Relaxed structures: Ge3SeTe2

In Ge3SeTe2, every Ge atom was replaced by Sn or Pb. Each began in the structure of Ge3SeTe2, and the atoms and the lattice relaxed within its symmetry.

Ge3SeTe2 (P-3m1), unstable to distortion according to a learned potential, relaxed in SOGGA (VASP):
{"group": "P-3m1", "cell": {"a": 4.073, "c": 9.911}, "sites": [["Ge", "1b", 0, 0, 0.5], ["Ge", "2d", "1/3", "2/3", 0.1514], ["Se", "1a", 0, 0, 0], ["Te", "2d", "1/3", "2/3", 0.6745]]}

Sn3SeTe2 (P-3m1), relaxed in SOGGA (VASP):
{"group": "P-3m1", "cell": {"a": 4.348, "c": 10.567}, "sites": [["Se", "1a", 0, 0, 0], ["Sn", "1b", 0, 0, 0.5], ["Sn", "2d", "1/3", "2/3", 0.1508], ["Te", "2d", "1/3", "2/3", 0.6747]]}

Pb3SeTe2 (P-3m1), relaxed in SOGGA (VASP):
{"group": "P-3m1", "cell": {"a": 4.45, "c": 10.9}, "sites": [["Pb", "1b", 0, 0, 0.5], ["Pb", "2d", "1/3", "2/3", 0.1518], ["Se", "1a", 0, 0, 0], ["Te", "2d", "1/3", "2/3", 0.6738]]}

Sn3SeTe2 (P-3m1), held on the lattice of Ge3SeTe2, relaxed in SOGGA (VASP):
{"group": "P-3m1", "cell": {"a": 4.072, "c": 9.915}, "sites": [["Se", "1a", 0, 0, 0], ["Sn", "1b", 0, 0, 0.5], ["Sn", "2d", "1/3", "2/3", 0.1493], ["Te", "2d", "1/3", "2/3", 0.676]]}
